Crystal record: Sr2CoAuN (P4/mmm)

The starting structure is a calculated one from the Open Quantum Materials Database.

Our DFT code relaxed the cell in r2SCAN, with our DFT code's soft PAW datasets, plane waves to 500 eV, Gaussian smearing of 0.1 eV. A copy was also relaxed with the hybrid HSE06 (our DFT code), PBEsol (our DFT code) and the machine-learned potential PET-OMat-S.

Computing times, on virtual CPUs of a shared Intel Xeon server
Method | k-points | One run
r2SCAN (our DFT code) | 7×7×11 | 62 s on 1 CPU
r2SCAN (VASP) | 7×7×11 | not given
PBEsol (our DFT code) | 7×7×11 | 44 s on 1 CPU
r2SCAN+SOC (VASP) | 7×7×11 | not given
r2SCAN (our DFT code, second run) | 7×7×11 | 35 s on 1 CPU
r2SCAN-L (VASP) | 7×7×11 | not given
HSE06 (our DFT code) | 6×6×9 | 60 s on 4 CPUs
HSE06 (VASP) | 6×6×10 | not given
PET-OMat-S | n/a | under 1 s on 1 CPU
PBEsol+DMFT (w2dynamics) | 10×6×6 | not given
One run is the wall time to compute the 5-atom cell from scratch, at fixed geometry with those k-points, plus any analysis of its bands, orbitals and charges, which differs between methods. HSE06 (VASP) takes its exact exchange from every second k-point along each axis. DMFT's k-points and times are for primitive cells, which can have fewer atoms, and one run covers its bands and all the iterations of its loop.

The properties listed below are for a state with no moment on Co. HSE06 tends to make a metal's bands too wide and its moments too large, so a GGA is often nearer to measurement. The density of states is a broadened average over interpolated bands, and can be 20% or more from the value at the Fermi level itself.

The crystal is tetragonal (P4/mmm). Its primitive cell in extended XYZ format, in Å:
5
Lattice="5.3978 0 0 0 5.3978 0 0 0 3.5253" pbc="T T T"
N 0 0 1.763
Co 0 0 0
Sr 0 2.699 1.763
Sr 2.699 0 1.763
Au 2.699 2.699 0

At 0 K, r2SCAN finds no imaginary vibration at the zone centre.

Property | Method and value
Formation energy (eV/atom) | r2SCAN gives −0.625, HSE06 gives −0.397, PBEsol gives −0.630, PET-OMat-S gives −0.624
Volume per atom (Å³) | r2SCAN gives 20.54, HSE06 gives 20.60, PBEsol gives 19.95, PET-OMat-S gives 21.08
Bulk modulus (GPa) | HSE06 gives 73, PBEsol gives 77, PET-OMat-S gives 66
Density of states at E_F (states/eV per atom) | r2SCAN gives 0.42, HSE06 gives 0.39, PBEsol gives 0.43
Shear modulus (GPa) | HSE06 gives 40, PBEsol gives 41, PET-OMat-S gives 33
Debye temperature from elasticity (K) | HSE06 gives 285, PBEsol gives 287, PET-OMat-S gives 260
Highest phonon at Γ (cm⁻¹) | r2SCAN gives 775, HSE06 gives 764, PBEsol gives 811, PET-OMat-S gives 737

It has no band gap in r2SCAN. It has none in HSE06 either. Dynamical mean-field theory (PBEsol+DMFT in w2dynamics; U = 8.1 eV and J = 0.88 eV on Co d; a static U of 6 eV on N p) describes the paramagnet at 600 K. Such results depend on U and J, and some true Mott insulators stay metals. The paramagnet is a Fermi liquid. It has a mass enhancement of 2.1 and unscreened d moments of up to 0.8 μB.